Computed properties of TiPt3Si4 (Pm)

The starting structure is that of PtSi (Pnma), with 1/4 of the Pt replaced by Ti in one ordered arrangement.

PBE: plane-wave DFT, gave the structure
PET-MAD-S 1.6: machine-learned potential, relaxed for itself

Computing times, on virtual CPUs of a shared Intel Xeon (Granite Rapids) server
Method | k-points | One run
PBE | 7×11×7 | 2.8 min on 2 CPUs
r2SCAN | 7×11×7 | 3.8 min on 1 CPU
PET-MAD-S 1.6 | n/a | under 1 s on 1 CPU
One run is the wall time to compute the 8-atom cell from scratch, at fixed geometry with those k-points, plus any analysis of its bands, orbitals and charges, which differs between methods.

The density of states is a broadened average over interpolated bands, and can be 20% or more from the value at the Fermi level itself. The k-mesh alone can make changes of about 3% in the density of states, so its trend here is hardly resolved.

Monoclinic, Pm (No. 6), with a = 5.586 Å, b = 3.574 Å, c = 6.222 Å, β = 90.1°
Si 1a (0.665, 0, 0.075), 1b (0.324, 1/2, 0.936), 1a (0.178, 0, 0.414), 1b (0.834, 1/2, 0.574)
Ti 1a (0.507, 0, 0.693)
Pt 1b (0.498, 1/2, 0.323), 1a (0.000, 0, 0.790), 1b (0.993, 1/2, 0.194)

Property | Method and value
Formation energy (eV/atom) | PBE gives −0.610, PET-MAD-S 1.6 gives −0.615
Volume per atom (Å³) | PBE gives 15.53, PET-MAD-S 1.6 gives 15.22
Bulk modulus (GPa) | PET-MAD-S 1.6 gives 152
Density of states at E_F (states/eV per atom) | PBE gives 0.57

It has no band gap in PBE, and the states at the Fermi level are mainly Ti d and Pt d.

At 0 K, PET-MAD-S 1.6 finds no imaginary vibration in a supercell of 16 atoms.